Relaxed structures: Si7Ge9

A uniaxial stress strained Si7Ge9 along [0001]. Positive strain is tensile. The atoms and the rest of the lattice relaxed, so that the only stress is the imposed one.

Si7Ge9 (P3m1), relaxed in WC (GPAW):
{"group": "P3m1", "cell": {"a": 3.924, "c": 25.898}, "sites": [["Ge", "1a", 0, 0, 0.0156], ["Ge", "1a", 0, 0, 0.5175], ["Ge", "1a", 0, 0, 0.7667], ["Ge", "1c", "2/3", "1/3", 0.1399], ["Ge", "1c", "2/3", "1/3", 0.2353], ["Ge", "1c", "2/3", "1/3", 0.3889], ["Ge", "1c", "2/3", "1/3", 0.4841], ["Ge", "1c", "2/3", "1/3", 0.733], ["Ge", "1c", "2/3", "1/3", 0.891], ["Si", "1a", 0, 0, 0.109], ["Si", "1a", 0, 0, 0.2665], ["Si", "1a", 0, 0, 0.3577], ["Si", "1a", 0, 0, 0.6109], ["Si", "1a", 0, 0, 0.8598], ["Si", "1c", "2/3", "1/3", 0.6397], ["Si", "1c", "2/3", "1/3", 0.9843]]}

Si7Ge9 (P3m1), relaxed in r2SCAN+SOC (our DFT code):
{"group": "P3m1", "cell": {"a": 3.918, "c": 25.883}, "sites": [["Ge", "1a", 0, 0, 0.0155], ["Ge", "1a", 0, 0, 0.5174], ["Ge", "1a", 0, 0, 0.7668], ["Ge", "1c", "2/3", "1/3", 0.1398], ["Ge", "1c", "2/3", "1/3", 0.2352], ["Ge", "1c", "2/3", "1/3", 0.389], ["Ge", "1c", "2/3", "1/3", 0.4841], ["Ge", "1c", "2/3", "1/3", 0.7332], ["Ge", "1c", "2/3", "1/3", 0.891], ["Si", "1a", 0, 0, 0.1089], ["Si", "1a", 0, 0, 0.2664], ["Si", "1a", 0, 0, 0.3578], ["Si", "1a", 0, 0, 0.6107], ["Si", "1a", 0, 0, 0.8598], ["Si", "1c", "2/3", "1/3", 0.64], ["Si", "1c", "2/3", "1/3", 0.9843]]}

Si7Ge9 (P3m1), relaxed in HISS (our DFT code):
{"group": "P3m1", "cell": {"a": 3.9, "c": 25.773}, "sites": [["Ge", "1a", 0, 0, 0.0155], ["Ge", "1a", 0, 0, 0.5173], ["Ge", "1a", 0, 0, 0.7667], ["Ge", "1c", "2/3", "1/3", 0.1399], ["Ge", "1c", "2/3", "1/3", 0.2352], ["Ge", "1c", "2/3", "1/3", 0.3891], ["Ge", "1c", "2/3", "1/3", 0.4841], ["Ge", "1c", "2/3", "1/3", 0.7333], ["Ge", "1c", "2/3", "1/3", 0.891], ["Si", "1a", 0, 0, 0.1089], ["Si", "1a", 0, 0, 0.2663], ["Si", "1a", 0, 0, 0.3579], ["Si", "1a", 0, 0, 0.6107], ["Si", "1a", 0, 0, 0.8598], ["Si", "1c", "2/3", "1/3", 0.64], ["Si", "1c", "2/3", "1/3", 0.9843]]}

Si7Ge9 (P3m1), relaxed in LDA (CP2K):
{"group": "P3m1", "cell": {"a": 3.87, "c": 25.566}, "sites": [["Ge", "1a", 0, 0, 0.0156], ["Ge", "1a", 0, 0, 0.5172], ["Ge", "1a", 0, 0, 0.7666], ["Ge", "1c", "2/3", "1/3", 0.14], ["Ge", "1c", "2/3", "1/3", 0.2352], ["Ge", "1c", "2/3", "1/3", 0.3892], ["Ge", "1c", "2/3", "1/3", 0.4841], ["Ge", "1c", "2/3", "1/3", 0.7333], ["Ge", "1c", "2/3", "1/3", 0.8909], ["Si", "1a", 0, 0, 0.109], ["Si", "1a", 0, 0, 0.2664], ["Si", "1a", 0, 0, 0.358], ["Si", "1a", 0, 0, 0.6106], ["Si", "1a", 0, 0, 0.8597], ["Si", "1c", "2/3", "1/3", 0.64], ["Si", "1c", "2/3", "1/3", 0.9843]]}

Si7Ge9 (P3m1), +0.8% uniaxial strain along [0001], relaxed in r2SCAN (our DFT code):
{"group": "P3m1", "cell": {"a": 3.914, "c": 26.091}, "sites": [["Ge", "1a", 0, 0, 0.0157], ["Ge", "1a", 0, 0, 0.5175], ["Ge", "1a", 0, 0, 0.7669], ["Ge", "1c", "2/3", "1/3", 0.1399], ["Ge", "1c", "2/3", "1/3", 0.2351], ["Ge", "1c", "2/3", "1/3", 0.3891], ["Ge", "1c", "2/3", "1/3", 0.4839], ["Ge", "1c", "2/3", "1/3", 0.7331], ["Ge", "1c", "2/3", "1/3", 0.8911], ["Si", "1a", 0, 0, 0.1088], ["Si", "1a", 0, 0, 0.2665], ["Si", "1a", 0, 0, 0.3577], ["Si", "1a", 0, 0, 0.6106], ["Si", "1a", 0, 0, 0.8597], ["Si", "1c", "2/3", "1/3", 0.6401], ["Si", "1c", "2/3", "1/3", 0.9842]]}

Si7Ge9 (P3m1), +0.8% uniaxial strain along [0001], relaxed in PBEsol (our DFT code):
{"group": "P3m1", "cell": {"a": 3.911, "c": 26.04}, "sites": [["Ge", "1a", 0, 0, 0.0157], ["Ge", "1a", 0, 0, 0.5176], ["Ge", "1a", 0, 0, 0.767], ["Ge", "1c", "2/3", "1/3", 0.1399], ["Ge", "1c", "2/3", "1/3", 0.2351], ["Ge", "1c", "2/3", "1/3", 0.389], ["Ge", "1c", "2/3", "1/3", 0.4839], ["Ge", "1c", "2/3", "1/3", 0.733], ["Ge", "1c", "2/3", "1/3", 0.8912], ["Si", "1a", 0, 0, 0.1088], ["Si", "1a", 0, 0, 0.2665], ["Si", "1a", 0, 0, 0.3576], ["Si", "1a", 0, 0, 0.6107], ["Si", "1a", 0, 0, 0.8598], ["Si", "1c", "2/3", "1/3", 0.64], ["Si", "1c", "2/3", "1/3", 0.9842]]}

Si7Ge9 (P3m1), +0.8% uniaxial strain along [0001], relaxed in WC (GPAW):
{"group": "P3m1", "cell": {"a": 3.92, "c": 26.105}, "sites": [["Ge", "1a", 0, 0, 0.0157], ["Ge", "1a", 0, 0, 0.5177], ["Ge", "1a", 0, 0, 0.7669], ["Ge", "1c", "2/3", "1/3", 0.14], ["Ge", "1c", "2/3", "1/3", 0.2352], ["Ge", "1c", "2/3", "1/3", 0.389], ["Ge", "1c", "2/3", "1/3", 0.4839], ["Ge", "1c", "2/3", "1/3", 0.7329], ["Ge", "1c", "2/3", "1/3", 0.8911], ["Si", "1a", 0, 0, 0.1088], ["Si", "1a", 0, 0, 0.2666], ["Si", "1a", 0, 0, 0.3576], ["Si", "1a", 0, 0, 0.6108], ["Si", "1a", 0, 0, 0.8597], ["Si", "1c", "2/3", "1/3", 0.6399], ["Si", "1c", "2/3", "1/3", 0.9842]]}

Si7Ge9 (P3m1), +0.8% uniaxial strain along [0001], relaxed in r2SCAN+SOC (our DFT code):
{"group": "P3m1", "cell": {"a": 3.914, "c": 26.09}, "sites": [["Ge", "1a", 0, 0, 0.0157], ["Ge", "1a", 0, 0, 0.5175], ["Ge", "1a", 0, 0, 0.7669], ["Ge", "1c", "2/3", "1/3", 0.1399], ["Ge", "1c", "2/3", "1/3", 0.2351], ["Ge", "1c", "2/3", "1/3", 0.3891], ["Ge", "1c", "2/3", "1/3", 0.4839], ["Ge", "1c", "2/3", "1/3", 0.7331], ["Ge", "1c", "2/3", "1/3", 0.8911], ["Si", "1a", 0, 0, 0.1088], ["Si", "1a", 0, 0, 0.2665], ["Si", "1a", 0, 0, 0.3577], ["Si", "1a", 0, 0, 0.6106], ["Si", "1a", 0, 0, 0.8597], ["Si", "1c", "2/3", "1/3", 0.6401], ["Si", "1c", "2/3", "1/3", 0.9842]]}

Si7Ge9 (P3m1), +0.8% uniaxial strain along [0001], relaxed in HSE06 (our DFT code):
{"group": "P3m1", "cell": {"a": 3.919, "c": 26.113}, "sites": [["Ge", "1a", 0, 0, 0.0156], ["Ge", "1a", 0, 0, 0.5176], ["Ge", "1a", 0, 0, 0.7669], ["Ge", "1c", "2/3", "1/3", 0.14], ["Ge", "1c", "2/3", "1/3", 0.2351], ["Ge", "1c", "2/3", "1/3", 0.389], ["Ge", "1c", "2/3", "1/3", 0.484], ["Ge", "1c", "2/3", "1/3", 0.7331], ["Ge", "1c", "2/3", "1/3", 0.8911], ["Si", "1a", 0, 0, 0.1088], ["Si", "1a", 0, 0, 0.2665], ["Si", "1a", 0, 0, 0.3577], ["Si", "1a", 0, 0, 0.6107], ["Si", "1a", 0, 0, 0.8597], ["Si", "1c", "2/3", "1/3", 0.64], ["Si", "1c", "2/3", "1/3", 0.9842]]}

Si7Ge9 (P3m1), +0.8% uniaxial strain along [0001], relaxed in HISS (our DFT code):
{"group": "P3m1", "cell": {"a": 3.896, "c": 25.979}, "sites": [["Ge", "1a", 0, 0, 0.0157], ["Ge", "1a", 0, 0, 0.5174], ["Ge", "1a", 0, 0, 0.7668], ["Ge", "1c", "2/3", "1/3", 0.14], ["Ge", "1c", "2/3", "1/3", 0.235], ["Ge", "1c", "2/3", "1/3", 0.3892], ["Ge", "1c", "2/3", "1/3", 0.484], ["Ge", "1c", "2/3", "1/3", 0.7332], ["Ge", "1c", "2/3", "1/3", 0.8911], ["Si", "1a", 0, 0, 0.1088], ["Si", "1a", 0, 0, 0.2665], ["Si", "1a", 0, 0, 0.3578], ["Si", "1a", 0, 0, 0.6106], ["Si", "1a", 0, 0, 0.8597], ["Si", "1c", "2/3", "1/3", 0.6401], ["Si", "1c", "2/3", "1/3", 0.9842]]}

Si7Ge9 (P3m1), +0.8% uniaxial strain along [0001], relaxed in LDA (CP2K):
{"group": "P3m1", "cell": {"a": 3.866, "c": 25.77}, "sites": [["Ge", "1a", 0, 0, 0.0157], ["Ge", "1a", 0, 0, 0.5173], ["Ge", "1a", 0, 0, 0.7667], ["Ge", "1c", "2/3", "1/3", 0.1401], ["Ge", "1c", "2/3", "1/3", 0.235], ["Ge", "1c", "2/3", "1/3", 0.3893], ["Ge", "1c", "2/3", "1/3", 0.484], ["Ge", "1c", "2/3", "1/3", 0.7332], ["Ge", "1c", "2/3", "1/3", 0.8911], ["Si", "1a", 0, 0, 0.1088], ["Si", "1a", 0, 0, 0.2665], ["Si", "1a", 0, 0, 0.3579], ["Si", "1a", 0, 0, 0.6105], ["Si", "1a", 0, 0, 0.8596], ["Si", "1c", "2/3", "1/3", 0.6401], ["Si", "1c", "2/3", "1/3", 0.9842]]}

Si7Ge9 (P3m1), +1.6% uniaxial strain along [0001], relaxed in r2SCAN (our DFT code):
{"group": "P3m1", "cell": {"a": 3.911, "c": 26.298}, "sites": [["Ge", "1a", 0, 0, 0.0158], ["Ge", "1a", 0, 0, 0.5177], ["Ge", "1a", 0, 0, 0.7671], ["Ge", "1c", "2/3", "1/3", 0.14], ["Ge", "1c", "2/3", "1/3", 0.235], ["Ge", "1c", "2/3", "1/3", 0.3892], ["Ge", "1c", "2/3", "1/3", 0.4838], ["Ge", "1c", "2/3", "1/3", 0.733], ["Ge", "1c", "2/3", "1/3", 0.8913], ["Si", "1a", 0, 0, 0.1086], ["Si", "1a", 0, 0, 0.2666], ["Si", "1a", 0, 0, 0.3576], ["Si", "1a", 0, 0, 0.6105], ["Si", "1a", 0, 0, 0.8596], ["Si", "1c", "2/3", "1/3", 0.6402], ["Si", "1c", "2/3", "1/3", 0.9841]]}

Si7Ge9 (P3m1), +1.6% uniaxial strain along [0001], relaxed in PBEsol (our DFT code):
{"group": "P3m1", "cell": {"a": 3.907, "c": 26.247}, "sites": [["Ge", "1a", 0, 0, 0.0158], ["Ge", "1a", 0, 0, 0.5178], ["Ge", "1a", 0, 0, 0.7671], ["Ge", "1c", "2/3", "1/3", 0.14], ["Ge", "1c", "2/3", "1/3", 0.235], ["Ge", "1c", "2/3", "1/3", 0.3891], ["Ge", "1c", "2/3", "1/3", 0.4838], ["Ge", "1c", "2/3", "1/3", 0.7329], ["Ge", "1c", "2/3", "1/3", 0.8913], ["Si", "1a", 0, 0, 0.1086], ["Si", "1a", 0, 0, 0.2666], ["Si", "1a", 0, 0, 0.3575], ["Si", "1a", 0, 0, 0.6106], ["Si", "1a", 0, 0, 0.8596], ["Si", "1c", "2/3", "1/3", 0.6401], ["Si", "1c", "2/3", "1/3", 0.9841]]}

Si7Ge9 (P3m1), +1.6% uniaxial strain along [0001], relaxed in WC (GPAW):
{"group": "P3m1", "cell": {"a": 3.916, "c": 26.312}, "sites": [["Ge", "1a", 0, 0, 0.0158], ["Ge", "1a", 0, 0, 0.5178], ["Ge", "1a", 0, 0, 0.767], ["Ge", "1c", "2/3", "1/3", 0.1401], ["Ge", "1c", "2/3", "1/3", 0.2351], ["Ge", "1c", "2/3", "1/3", 0.3891], ["Ge", "1c", "2/3", "1/3", 0.4838], ["Ge", "1c", "2/3", "1/3", 0.7328], ["Ge", "1c", "2/3", "1/3", 0.8913], ["Si", "1a", 0, 0, 0.1087], ["Si", "1a", 0, 0, 0.2668], ["Si", "1a", 0, 0, 0.3574], ["Si", "1a", 0, 0, 0.6107], ["Si", "1a", 0, 0, 0.8596], ["Si", "1c", "2/3", "1/3", 0.64], ["Si", "1c", "2/3", "1/3", 0.9841]]}

Si7Ge9 (P3m1), +1.6% uniaxial strain along [0001], relaxed in r2SCAN+SOC (our DFT code):
{"group": "P3m1", "cell": {"a": 3.911, "c": 26.297}, "sites": [["Ge", "1a", 0, 0, 0.0158], ["Ge", "1a", 0, 0, 0.5177], ["Ge", "1a", 0, 0, 0.7671], ["Ge", "1c", "2/3", "1/3", 0.14], ["Ge", "1c", "2/3", "1/3", 0.235], ["Ge", "1c", "2/3", "1/3", 0.3892], ["Ge", "1c", "2/3", "1/3", 0.4838], ["Ge", "1c", "2/3", "1/3", 0.733], ["Ge", "1c", "2/3", "1/3", 0.8913], ["Si", "1a", 0, 0, 0.1086], ["Si", "1a", 0, 0, 0.2666], ["Si", "1a", 0, 0, 0.3576], ["Si", "1a", 0, 0, 0.6105], ["Si", "1a", 0, 0, 0.8596], ["Si", "1c", "2/3", "1/3", 0.6402], ["Si", "1c", "2/3", "1/3", 0.9841]]}

Si7Ge9 (P3m1), +1.6% uniaxial strain along [0001], relaxed in HSE06 (our DFT code):
{"group": "P3m1", "cell": {"a": 3.915, "c": 26.32}, "sites": [["Ge", "1a", 0, 0, 0.0157], ["Ge", "1a", 0, 0, 0.5177], ["Ge", "1a", 0, 0, 0.767], ["Ge", "1c", "2/3", "1/3", 0.1401], ["Ge", "1c", "2/3", "1/3", 0.235], ["Ge", "1c", "2/3", "1/3", 0.3891], ["Ge", "1c", "2/3", "1/3", 0.4839], ["Ge", "1c", "2/3", "1/3", 0.733], ["Ge", "1c", "2/3", "1/3", 0.8912], ["Si", "1a", 0, 0, 0.1086], ["Si", "1a", 0, 0, 0.2667], ["Si", "1a", 0, 0, 0.3575], ["Si", "1a", 0, 0, 0.6106], ["Si", "1a", 0, 0, 0.8596], ["Si", "1c", "2/3", "1/3", 0.6402], ["Si", "1c", "2/3", "1/3", 0.9841]]}

Si7Ge9 (P3m1), +1.6% uniaxial strain along [0001], relaxed in HISS (our DFT code):
{"group": "P3m1", "cell": {"a": 3.892, "c": 26.185}, "sites": [["Ge", "1a", 0, 0, 0.0158], ["Ge", "1a", 0, 0, 0.5175], ["Ge", "1a", 0, 0, 0.767], ["Ge", "1c", "2/3", "1/3", 0.1401], ["Ge", "1c", "2/3", "1/3", 0.2349], ["Ge", "1c", "2/3", "1/3", 0.3893], ["Ge", "1c", "2/3", "1/3", 0.4839], ["Ge", "1c", "2/3", "1/3", 0.7331], ["Ge", "1c", "2/3", "1/3", 0.8912], ["Si", "1a", 0, 0, 0.1087], ["Si", "1a", 0, 0, 0.2666], ["Si", "1a", 0, 0, 0.3577], ["Si", "1a", 0, 0, 0.6104], ["Si", "1a", 0, 0, 0.8596], ["Si", "1c", "2/3", "1/3", 0.6402], ["Si", "1c", "2/3", "1/3", 0.9841]]}

Si7Ge9 (P3m1), +1.6% uniaxial strain along [0001], relaxed in LDA (CP2K):
{"group": "P3m1", "cell": {"a": 3.863, "c": 25.974}, "sites": [["Ge", "1a", 0, 0, 0.0158], ["Ge", "1a", 0, 0, 0.5174], ["Ge", "1a", 0, 0, 0.7668], ["Ge", "1c", "2/3", "1/3", 0.1402], ["Ge", "1c", "2/3", "1/3", 0.2349], ["Ge", "1c", "2/3", "1/3", 0.3894], ["Ge", "1c", "2/3", "1/3", 0.4839], ["Ge", "1c", "2/3", "1/3", 0.7331], ["Ge", "1c", "2/3", "1/3", 0.8912], ["Si", "1a", 0, 0, 0.1087], ["Si", "1a", 0, 0, 0.2666], ["Si", "1a", 0, 0, 0.3577], ["Si", "1a", 0, 0, 0.6104], ["Si", "1a", 0, 0, 0.8595], ["Si", "1c", "2/3", "1/3", 0.6403], ["Si", "1c", "2/3", "1/3", 0.984]]}

Si7Ge9 (P3m1), +2.4% uniaxial strain along [0001], relaxed in r2SCAN (our DFT code):
{"group": "P3m1", "cell": {"a": 3.908, "c": 26.505}, "sites": [["Ge", "1a", 0, 0, 0.0158], ["Ge", "1a", 0, 0, 0.5178], ["Ge", "1a", 0, 0, 0.7672], ["Ge", "1c", "2/3", "1/3", 0.1401], ["Ge", "1c", "2/3", "1/3", 0.2349], ["Ge", "1c", "2/3", "1/3", 0.3893], ["Ge", "1c", "2/3", "1/3", 0.4838], ["Ge", "1c", "2/3", "1/3", 0.7329], ["Ge", "1c", "2/3", "1/3", 0.8914], ["Si", "1a", 0, 0, 0.1085], ["Si", "1a", 0, 0, 0.2667], ["Si", "1a", 0, 0, 0.3574], ["Si", "1a", 0, 0, 0.6104], ["Si", "1a", 0, 0, 0.8595], ["Si", "1c", "2/3", "1/3", 0.6403], ["Si", "1c", "2/3", "1/3", 0.9839]]}

Si7Ge9 (P3m1), +2.4% uniaxial strain along [0001], relaxed in PBEsol (our DFT code):
{"group": "P3m1", "cell": {"a": 3.903, "c": 26.453}, "sites": [["Ge", "1a", 0, 0, 0.0159], ["Ge", "1a", 0, 0, 0.5179], ["Ge", "1a", 0, 0, 0.7672], ["Ge", "1c", "2/3", "1/3", 0.1402], ["Ge", "1c", "2/3", "1/3", 0.2349], ["Ge", "1c", "2/3", "1/3", 0.3892], ["Ge", "1c", "2/3", "1/3", 0.4837], ["Ge", "1c", "2/3", "1/3", 0.7328], ["Ge", "1c", "2/3", "1/3", 0.8914], ["Si", "1a", 0, 0, 0.1085], ["Si", "1a", 0, 0, 0.2667], ["Si", "1a", 0, 0, 0.3574], ["Si", "1a", 0, 0, 0.6105], ["Si", "1a", 0, 0, 0.8595], ["Si", "1c", "2/3", "1/3", 0.6403], ["Si", "1c", "2/3", "1/3", 0.984]]}

Si7Ge9 (P3m1), +2.4% uniaxial strain along [0001], relaxed in WC (GPAW):
{"group": "P3m1", "cell": {"a": 3.912, "c": 26.519}, "sites": [["Ge", "1a", 0, 0, 0.0159], ["Ge", "1a", 0, 0, 0.5179], ["Ge", "1a", 0, 0, 0.7671], ["Ge", "1c", "2/3", "1/3", 0.1403], ["Ge", "1c", "2/3", "1/3", 0.235], ["Ge", "1c", "2/3", "1/3", 0.3892], ["Ge", "1c", "2/3", "1/3", 0.4837], ["Ge", "1c", "2/3", "1/3", 0.7327], ["Ge", "1c", "2/3", "1/3", 0.8914], ["Si", "1a", 0, 0, 0.1085], ["Si", "1a", 0, 0, 0.2669], ["Si", "1a", 0, 0, 0.3573], ["Si", "1a", 0, 0, 0.6106], ["Si", "1a", 0, 0, 0.8595], ["Si", "1c", "2/3", "1/3", 0.6401], ["Si", "1c", "2/3", "1/3", 0.9839]]}

Si7Ge9 (P3m1), +2.4% uniaxial strain along [0001], relaxed in r2SCAN+SOC (our DFT code):
{"group": "P3m1", "cell": {"a": 3.907, "c": 26.504}, "sites": [["Ge", "1a", 0, 0, 0.0158], ["Ge", "1a", 0, 0, 0.5178], ["Ge", "1a", 0, 0, 0.7672], ["Ge", "1c", "2/3", "1/3", 0.1401], ["Ge", "1c", "2/3", "1/3", 0.2349], ["Ge", "1c", "2/3", "1/3", 0.3893], ["Ge", "1c", "2/3", "1/3", 0.4838], ["Ge", "1c", "2/3", "1/3", 0.7329], ["Ge", "1c", "2/3", "1/3", 0.8914], ["Si", "1a", 0, 0, 0.1085], ["Si", "1a", 0, 0, 0.2667], ["Si", "1a", 0, 0, 0.3574], ["Si", "1a", 0, 0, 0.6104], ["Si", "1a", 0, 0, 0.8595], ["Si", "1c", "2/3", "1/3", 0.6403], ["Si", "1c", "2/3", "1/3", 0.9839]]}

Si7Ge9 (P3m1), +2.4% uniaxial strain along [0001], relaxed in HSE06 (our DFT code):
{"group": "P3m1", "cell": {"a": 3.912, "c": 26.528}, "sites": [["Ge", "1a", 0, 0, 0.0158], ["Ge", "1a", 0, 0, 0.5178], ["Ge", "1a", 0, 0, 0.7671], ["Ge", "1c", "2/3", "1/3", 0.1402], ["Ge", "1c", "2/3", "1/3", 0.2349], ["Ge", "1c", "2/3", "1/3", 0.3892], ["Ge", "1c", "2/3", "1/3", 0.4838], ["Ge", "1c", "2/3", "1/3", 0.7329], ["Ge", "1c", "2/3", "1/3", 0.8913], ["Si", "1a", 0, 0, 0.1085], ["Si", "1a", 0, 0, 0.2668], ["Si", "1a", 0, 0, 0.3574], ["Si", "1a", 0, 0, 0.6105], ["Si", "1a", 0, 0, 0.8595], ["Si", "1c", "2/3", "1/3", 0.6403], ["Si", "1c", "2/3", "1/3", 0.984]]}

Si7Ge9 (P3m1), +2.4% uniaxial strain along [0001], relaxed in HISS (our DFT code):
{"group": "P3m1", "cell": {"a": 3.889, "c": 26.391}, "sites": [["Ge", "1a", 0, 0, 0.0159], ["Ge", "1a", 0, 0, 0.5176], ["Ge", "1a", 0, 0, 0.7671], ["Ge", "1c", "2/3", "1/3", 0.1402], ["Ge", "1c", "2/3", "1/3", 0.2348], ["Ge", "1c", "2/3", "1/3", 0.3894], ["Ge", "1c", "2/3", "1/3", 0.4838], ["Ge", "1c", "2/3", "1/3", 0.733], ["Ge", "1c", "2/3", "1/3", 0.8913], ["Si", "1a", 0, 0, 0.1086], ["Si", "1a", 0, 0, 0.2667], ["Si", "1a", 0, 0, 0.3575], ["Si", "1a", 0, 0, 0.6103], ["Si", "1a", 0, 0, 0.8595], ["Si", "1c", "2/3", "1/3", 0.6404], ["Si", "1c", "2/3", "1/3", 0.984]]}

Si7Ge9 (P3m1), +2.4% uniaxial strain along [0001], relaxed in LDA (CP2K):
{"group": "P3m1", "cell": {"a": 3.859, "c": 26.179}, "sites": [["Ge", "1a", 0, 0, 0.0159], ["Ge", "1a", 0, 0, 0.5175], ["Ge", "1a", 0, 0, 0.7669], ["Ge", "1c", "2/3", "1/3", 0.1403], ["Ge", "1c", "2/3", "1/3", 0.2348], ["Ge", "1c", "2/3", "1/3", 0.3895], ["Ge", "1c", "2/3", "1/3", 0.4838], ["Ge", "1c", "2/3", "1/3", 0.733], ["Ge", "1c", "2/3", "1/3", 0.8913], ["Si", "1a", 0, 0, 0.1086], ["Si", "1a", 0, 0, 0.2667], ["Si", "1a", 0, 0, 0.3576], ["Si", "1a", 0, 0, 0.6103], ["Si", "1a", 0, 0, 0.8594], ["Si", "1c", "2/3", "1/3", 0.6404], ["Si", "1c", "2/3", "1/3", 0.9839]]}

Si7Ge9 (P3m1), +2.4% uniaxial strain along [0001], other dimensions held, relaxed in r2SCAN (our DFT code):
{"group": "P3m1", "cell": {"a": 3.918, "c": 26.505}, "sites": [["Ge", "1a", 0, 0, 0.0158], ["Ge", "1a", 0, 0, 0.5177], ["Ge", "1a", 0, 0, 0.7671], ["Ge", "1c", "2/3", "1/3", 0.1401], ["Ge", "1c", "2/3", "1/3", 0.2349], ["Ge", "1c", "2/3", "1/3", 0.3892], ["Ge", "1c", "2/3", "1/3", 0.4838], ["Ge", "1c", "2/3", "1/3", 0.733], ["Ge", "1c", "2/3", "1/3", 0.8913], ["Si", "1a", 0, 0, 0.1085], ["Si", "1a", 0, 0, 0.2667], ["Si", "1a", 0, 0, 0.3575], ["Si", "1a", 0, 0, 0.6105], ["Si", "1a", 0, 0, 0.8595], ["Si", "1c", "2/3", "1/3", 0.6403], ["Si", "1c", "2/3", "1/3", 0.984]]}

Si7Ge9 (P3m1), +2.4% uniaxial strain along [0001], other dimensions held, relaxed in PBEsol (our DFT code):
{"group": "P3m1", "cell": {"a": 3.915, "c": 26.453}, "sites": [["Ge", "1a", 0, 0, 0.0158], ["Ge", "1a", 0, 0, 0.5178], ["Ge", "1a", 0, 0, 0.7671], ["Ge", "1c", "2/3", "1/3", 0.1401], ["Ge", "1c", "2/3", "1/3", 0.235], ["Ge", "1c", "2/3", "1/3", 0.3892], ["Ge", "1c", "2/3", "1/3", 0.4838], ["Ge", "1c", "2/3", "1/3", 0.7329], ["Ge", "1c", "2/3", "1/3", 0.8913], ["Si", "1a", 0, 0, 0.1085], ["Si", "1a", 0, 0, 0.2667], ["Si", "1a", 0, 0, 0.3574], ["Si", "1a", 0, 0, 0.6106], ["Si", "1a", 0, 0, 0.8596], ["Si", "1c", "2/3", "1/3", 0.6402], ["Si", "1c", "2/3", "1/3", 0.984]]}

Si7Ge9 (P3m1), +2.4% uniaxial strain along [0001], other dimensions held, relaxed in WC (GPAW):
{"group": "P3m1", "cell": {"a": 3.924, "c": 26.519}, "sites": [["Ge", "1a", 0, 0, 0.0158], ["Ge", "1a", 0, 0, 0.5179], ["Ge", "1a", 0, 0, 0.767], ["Ge", "1c", "2/3", "1/3", 0.1402], ["Ge", "1c", "2/3", "1/3", 0.235], ["Ge", "1c", "2/3", "1/3", 0.3892], ["Ge", "1c", "2/3", "1/3", 0.4838], ["Ge", "1c", "2/3", "1/3", 0.7328], ["Ge", "1c", "2/3", "1/3", 0.8913], ["Si", "1a", 0, 0, 0.1086], ["Si", "1a", 0, 0, 0.2669], ["Si", "1a", 0, 0, 0.3574], ["Si", "1a", 0, 0, 0.6106], ["Si", "1a", 0, 0, 0.8595], ["Si", "1c", "2/3", "1/3", 0.6401], ["Si", "1c", "2/3", "1/3", 0.984]]}

Si7Ge9 (P3m1), +2.4% uniaxial strain along [0001], other dimensions held, relaxed in r2SCAN+SOC (our DFT code):
{"group": "P3m1", "cell": {"a": 3.917, "c": 26.504}, "sites": [["Ge", "1a", 0, 0, 0.0158], ["Ge", "1a", 0, 0, 0.5177], ["Ge", "1a", 0, 0, 0.7671], ["Ge", "1c", "2/3", "1/3", 0.1401], ["Ge", "1c", "2/3", "1/3", 0.2349], ["Ge", "1c", "2/3", "1/3", 0.3892], ["Ge", "1c", "2/3", "1/3", 0.4838], ["Ge", "1c", "2/3", "1/3", 0.733], ["Ge", "1c", "2/3", "1/3", 0.8913], ["Si", "1a", 0, 0, 0.1085], ["Si", "1a", 0, 0, 0.2667], ["Si", "1a", 0, 0, 0.3575], ["Si", "1a", 0, 0, 0.6105], ["Si", "1a", 0, 0, 0.8595], ["Si", "1c", "2/3", "1/3", 0.6403], ["Si", "1c", "2/3", "1/3", 0.984]]}

Si7Ge9 (P3m1), +2.4% uniaxial strain along [0001], other dimensions held, relaxed in HSE06 (our DFT code):
{"group": "P3m1", "cell": {"a": 3.923, "c": 26.528}, "sites": [["Ge", "1a", 0, 0, 0.0158], ["Ge", "1a", 0, 0, 0.5178], ["Ge", "1a", 0, 0, 0.7671], ["Ge", "1c", "2/3", "1/3", 0.1401], ["Ge", "1c", "2/3", "1/3", 0.235], ["Ge", "1c", "2/3", "1/3", 0.3892], ["Ge", "1c", "2/3", "1/3", 0.4838], ["Ge", "1c", "2/3", "1/3", 0.7329], ["Ge", "1c", "2/3", "1/3", 0.8913], ["Si", "1a", 0, 0, 0.1086], ["Si", "1a", 0, 0, 0.2667], ["Si", "1a", 0, 0, 0.3574], ["Si", "1a", 0, 0, 0.6105], ["Si", "1a", 0, 0, 0.8595], ["Si", "1c", "2/3", "1/3", 0.6402], ["Si", "1c", "2/3", "1/3", 0.984]]}

Si7Ge9 (P3m1), +2.4% uniaxial strain along [0001], other dimensions held, relaxed in HISS (our DFT code):
{"group": "P3m1", "cell": {"a": 3.9, "c": 26.391}, "sites": [["Ge", "1a", 0, 0, 0.0158], ["Ge", "1a", 0, 0, 0.5176], ["Ge", "1a", 0, 0, 0.767], ["Ge", "1c", "2/3", "1/3", 0.1402], ["Ge", "1c", "2/3", "1/3", 0.2349], ["Ge", "1c", "2/3", "1/3", 0.3893], ["Ge", "1c", "2/3", "1/3", 0.4838], ["Ge", "1c", "2/3", "1/3", 0.733], ["Ge", "1c", "2/3", "1/3", 0.8913], ["Si", "1a", 0, 0, 0.1086], ["Si", "1a", 0, 0, 0.2666], ["Si", "1a", 0, 0, 0.3576], ["Si", "1a", 0, 0, 0.6104], ["Si", "1a", 0, 0, 0.8595], ["Si", "1c", "2/3", "1/3", 0.6403], ["Si", "1c", "2/3", "1/3", 0.984]]}

Si7Ge9 (P3m1), +2.4% uniaxial strain along [0001], other dimensions held, relaxed in LDA (CP2K):
{"group": "P3m1", "cell": {"a": 3.87, "c": 26.179}, "sites": [["Ge", "1a", 0, 0, 0.0158], ["Ge", "1a", 0, 0, 0.5175], ["Ge", "1a", 0, 0, 0.7669], ["Ge", "1c", "2/3", "1/3", 0.1402], ["Ge", "1c", "2/3", "1/3", 0.2349], ["Ge", "1c", "2/3", "1/3", 0.3894], ["Ge", "1c", "2/3", "1/3", 0.4839], ["Ge", "1c", "2/3", "1/3", 0.7331], ["Ge", "1c", "2/3", "1/3", 0.8912], ["Si", "1a", 0, 0, 0.1086], ["Si", "1a", 0, 0, 0.2667], ["Si", "1a", 0, 0, 0.3576], ["Si", "1a", 0, 0, 0.6103], ["Si", "1a", 0, 0, 0.8594], ["Si", "1c", "2/3", "1/3", 0.6404], ["Si", "1c", "2/3", "1/3", 0.984]]}
